Relaxed structures: GeSnO4

Biaxial strain was applied to GeSnO4 in the (001) plane. Positive strain is tensile. Indices refer to the conventional cell of the ordered crystal (P21/c). On the tetragonal axes of the simpler crystal in which Sn and Ge aren't told apart, (001) is of the type {101}. The atoms and the rest of the lattice relaxed, so that the only stress is the imposed one.

GeSnO4 (P21/c), -0.8% biaxial strain in the (001) plane, relaxed in PBE:
{"group": "P2_1/c", "cell": {"a": 5.494, "b": 4.654, "c": 5.57, "beta": 112.16}, "sites": [["Ge", "2a", 0, 0, 0], ["O", "4e", 0.138, 0.7076, 0.829], ["O", "4e", 0.3349, 0.1703, 0.1324], ["Sn", "2d", 0.5, 0, 0.5]]}

GeSnO4 (P21/c), +0.8% biaxial strain in the (001) plane, relaxed in PBE:
{"group": "P2_1/c", "cell": {"a": 5.583, "b": 4.729, "c": 5.538, "beta": 112.92}, "sites": [["Ge", "2a", 0, 0, 0], ["O", "4e", 0.1391, 0.7045, 0.8287], ["O", "4e", 0.3331, 0.1711, 0.1306], ["Sn", "2d", 0.5, 0, 0.5]]}

GeSnO4 (P21/c), +1.6% biaxial strain in the (001) plane, relaxed in PBE:
{"group": "P2_1/c", "cell": {"a": 5.627, "b": 4.767, "c": 5.526, "beta": 113.31}, "sites": [["Ge", "2a", 0, 0, 0], ["O", "4e", 0.1395, 0.7027, 0.8286], ["O", "4e", 0.3323, 0.1712, 0.1298], ["Sn", "2d", 0.5, 0, 0.5]]}

GeSnO4 (P21/c), +1.6% biaxial strain in the (001) plane, other dimensions held, relaxed in PBE:
{"group": "P2_1/c", "cell": {"a": 5.627, "b": 4.767, "c": 5.566, "beta": 112.85}, "sites": [["Ge", "2a", 0, 0, 0], ["O", "4e", 0.1398, 0.7035, 0.8281], ["O", "4e", 0.3324, 0.1714, 0.1312], ["Sn", "2d", 0.5, 0, 0.5]]}
